Relaxed structures: Mo3Cr2

A uniaxial stress strained Mo3Cr2 along [001]. Positive strain is tensile. The atoms and the rest of the lattice relaxed, so that the only stress is the imposed one.

Mo3Cr2 (P4/mmm), relaxed in OFR2 (VASP):
{"group": "P4/mmm", "cell": {"a": 3.02, "c": 15.095}, "sites": [["Cr", "2h", 0.5, 0.5, 0.0981], ["Cr", "2h", 0.5, 0.5, 0.2948], ["Mo", "1a", 0, 0, 0], ["Mo", "1d", 0.5, 0.5, 0.5], ["Mo", "2g", 0, 0, 0.1963], ["Mo", "2g", 0, 0, 0.3928]]}

Mo3Cr2 (P4/mmm), -1.2% uniaxial strain along [001], relaxed in r2SCAN (VASP):
{"group": "P4/mmm", "cell": {"a": 3.045, "c": 14.984}, "sites": [["Cr", "2h", 0.5, 0.5, 0.0982], ["Cr", "2h", 0.5, 0.5, 0.295], ["Mo", "1a", 0, 0, 0], ["Mo", "1d", 0.5, 0.5, 0.5], ["Mo", "2g", 0, 0, 0.1964], ["Mo", "2g", 0, 0, 0.3932]]}

Mo3Cr2 (P4/mmm), -1.2% uniaxial strain along [001], relaxed in PBEsol (VASP):
{"group": "P4/mmm", "cell": {"a": 3.026, "c": 14.898}, "sites": [["Cr", "2h", 0.5, 0.5, 0.0981], ["Cr", "2h", 0.5, 0.5, 0.2948], ["Mo", "1a", 0, 0, 0], ["Mo", "1d", 0.5, 0.5, 0.5], ["Mo", "2g", 0, 0, 0.1964], ["Mo", "2g", 0, 0, 0.3932]]}

Mo3Cr2 (P4/mmm), -1.2% uniaxial strain along [001], relaxed in OFR2 (VASP):
{"group": "P4/mmm", "cell": {"a": 3.03, "c": 14.914}, "sites": [["Cr", "2h", 0.5, 0.5, 0.0981], ["Cr", "2h", 0.5, 0.5, 0.2949], ["Mo", "1a", 0, 0, 0], ["Mo", "1d", 0.5, 0.5, 0.5], ["Mo", "2g", 0, 0, 0.1964], ["Mo", "2g", 0, 0, 0.3931]]}

Mo3Cr2 (P4/mmm), +1.2% uniaxial strain along [001], relaxed in r2SCAN (VASP):
{"group": "P4/mmm", "cell": {"a": 3.026, "c": 15.348}, "sites": [["Cr", "2h", 0.5, 0.5, 0.0982], ["Cr", "2h", 0.5, 0.5, 0.2949], ["Mo", "1a", 0, 0, 0], ["Mo", "1d", 0.5, 0.5, 0.5], ["Mo", "2g", 0, 0, 0.1963], ["Mo", "2g", 0, 0, 0.3926]]}

Mo3Cr2 (P4/mmm), +1.2% uniaxial strain along [001], relaxed in PBEsol (VASP):
{"group": "P4/mmm", "cell": {"a": 3.006, "c": 15.26}, "sites": [["Cr", "2h", 0.5, 0.5, 0.0981], ["Cr", "2h", 0.5, 0.5, 0.2946], ["Mo", "1a", 0, 0, 0], ["Mo", "1d", 0.5, 0.5, 0.5], ["Mo", "2g", 0, 0, 0.1963], ["Mo", "2g", 0, 0, 0.3926]]}

Mo3Cr2 (P4/mmm), +1.2% uniaxial strain along [001], relaxed in OFR2 (VASP):
{"group": "P4/mmm", "cell": {"a": 3.01, "c": 15.276}, "sites": [["Cr", "2h", 0.5, 0.5, 0.0982], ["Cr", "2h", 0.5, 0.5, 0.2947], ["Mo", "1a", 0, 0, 0], ["Mo", "1d", 0.5, 0.5, 0.5], ["Mo", "2g", 0, 0, 0.1962], ["Mo", "2g", 0, 0, 0.3924]]}

Mo3Cr2 (P4/mmm), +2.4% uniaxial strain along [001], relaxed in r2SCAN (VASP):
{"group": "P4/mmm", "cell": {"a": 3.017, "c": 15.53}, "sites": [["Cr", "2h", 0.5, 0.5, 0.0982], ["Cr", "2h", 0.5, 0.5, 0.2947], ["Mo", "1a", 0, 0, 0], ["Mo", "1d", 0.5, 0.5, 0.5], ["Mo", "2g", 0, 0, 0.1962], ["Mo", "2g", 0, 0, 0.3922]]}

Mo3Cr2 (P4/mmm), +2.4% uniaxial strain along [001], relaxed in PBEsol (VASP):
{"group": "P4/mmm", "cell": {"a": 2.997, "c": 15.441}, "sites": [["Cr", "2h", 0.5, 0.5, 0.0982], ["Cr", "2h", 0.5, 0.5, 0.2945], ["Mo", "1a", 0, 0, 0], ["Mo", "1d", 0.5, 0.5, 0.5], ["Mo", "2g", 0, 0, 0.1962], ["Mo", "2g", 0, 0, 0.3921]]}

Mo3Cr2 (P4/mmm), +2.4% uniaxial strain along [001], relaxed in OFR2 (VASP):
{"group": "P4/mmm", "cell": {"a": 3.001, "c": 15.457}, "sites": [["Cr", "2h", 0.5, 0.5, 0.0982], ["Cr", "2h", 0.5, 0.5, 0.2945], ["Mo", "1a", 0, 0, 0], ["Mo", "1d", 0.5, 0.5, 0.5], ["Mo", "2g", 0, 0, 0.1961], ["Mo", "2g", 0, 0, 0.3919]]}

Mo3Cr2 (P4/mmm), +2.4% uniaxial strain along [001], other dimensions held, relaxed in r2SCAN (VASP):
{"group": "P4/mmm", "cell": {"a": 3.036, "c": 15.53}, "sites": [["Cr", "2h", 0.5, 0.5, 0.0982], ["Cr", "2h", 0.5, 0.5, 0.2949], ["Mo", "1a", 0, 0, 0], ["Mo", "1d", 0.5, 0.5, 0.5], ["Mo", "2g", 0, 0, 0.1962], ["Mo", "2g", 0, 0, 0.3925]]}

Mo3Cr2 (P4/mmm), +2.4% uniaxial strain along [001], other dimensions held, relaxed in PBEsol (VASP):
{"group": "P4/mmm", "cell": {"a": 3.016, "c": 15.441}, "sites": [["Cr", "2h", 0.5, 0.5, 0.0982], ["Cr", "2h", 0.5, 0.5, 0.2946], ["Mo", "1a", 0, 0, 0], ["Mo", "1d", 0.5, 0.5, 0.5], ["Mo", "2g", 0, 0, 0.1963], ["Mo", "2g", 0, 0, 0.3925]]}

Mo3Cr2 (P4/mmm), +2.4% uniaxial strain along [001], other dimensions held, relaxed in OFR2 (VASP):
{"group": "P4/mmm", "cell": {"a": 3.02, "c": 15.457}, "sites": [["Cr", "2h", 0.5, 0.5, 0.0982], ["Cr", "2h", 0.5, 0.5, 0.2946], ["Mo", "1a", 0, 0, 0], ["Mo", "1d", 0.5, 0.5, 0.5], ["Mo", "2g", 0, 0, 0.1962], ["Mo", "2g", 0, 0, 0.3923]]}
